Ti6CuSe2 (P-62m)

Ti6CuSe2 was modelled from Ti6CuTe2 (P-62m) by replacing Te by Se.

Method
We optimised the atoms and lattice with plane-wave r2SCAN in our DFT code, keeping the symmetry. We then ran the hybrid HSEsol+SOC (our DFT code) on the result. For comparison we relaxed it with the hybrid HSE06 (our DFT code) and PBEsol (our DFT code).

Computing times, on virtual CPUs of a shared AMD EPYC server
Method | k-points | One run
r2SCAN (our DFT code) | 5×5×9 | 62 s on 1 CPU
r2SCAN (VASP) | 5×5×9 | not given
PBEsol (our DFT code) | 5×5×9 | 41 s on 1 CPU
r2SCAN+SOC (our DFT code) | 5×5×9 | 2.4 min on 1 CPU
HSEsol+SOC (our DFT code) | 5×5×9 | 5.8 min on 16 CPUs
HSE06 (our DFT code) | 5×5×9 | 89 s on 6 CPUs
PBEsol+DMFT (w2dynamics) | 12×6×6 | not given
One run is the wall time to compute the 9-atom cell from scratch, at fixed geometry with those k-points, plus any analysis of its bands, orbitals and charges, which differs between methods. DMFT's k-points and times are for primitive cells, which can have fewer atoms, and one run covers its bands and all the iterations of its loop.

HSE06 tends to make a metal's bands too wide and its moments too large, so a GGA is often nearer to measurement. HSEsol+SOC tends to make a metal's bands too wide and its moments too large, so a GGA is often nearer to measurement. HSEsol is HSE06's screened hybrid on PBEsol in place of PBE. The density of states is a broadened average over interpolated bands, and can be 20% or more from the value at the Fermi level itself.

Properties
Method | Formation energy (eV/atom) | Volume per atom (Å³) | Density of states within 0.4 eV of E_F (states/eV per atom)
r2SCAN | −0.642 | 15.74 | 0.67
HSE06 | −0.618 | 15.57 | 0.41
PBEsol | −0.635 | 15.32 | 0.77
HSEsol+SOC | n/a | n/a | 0.42

It has no band gap in r2SCAN, and the states at the Fermi level are mainly Ti d. It has none in HSEsol+SOC or HSE06 either. Dynamical mean-field theory (PBEsol+DMFT in w2dynamics; U = 9.4 eV and J = 0.98 eV on Cu d; U = 3.7 eV and J = 0.57 eV on Ti d; a static U of 3 eV on Se p) describes the paramagnet at 600 K. Such results depend on U and J, and some true Mott insulators stay metals. The paramagnet is a Fermi liquid. It has a mass enhancement of 1.2 and no large unscreened d moment.

Stability
At 0 K, the machine-learned potential SevenNet-0 finds a vibration that is very soft or unstable.

Structure
The crystal is hexagonal (P-62m). Its primitive cell in POSCAR format:
Ti6CuSe2
1.0
6.8397 0 0
-3.4198 5.9233 0
0 0 3.4973
Ti Cu Se
6 1 2
Direct
0.4126 0 0
0.5874 0.5874 0
0 0.4126 0
0.7505 0 0.5
0.2495 0.2495 0.5
0 0.7505 0.5
0 0 0
0.3333 0.6667 0.5
0.6667 0.3333 0.5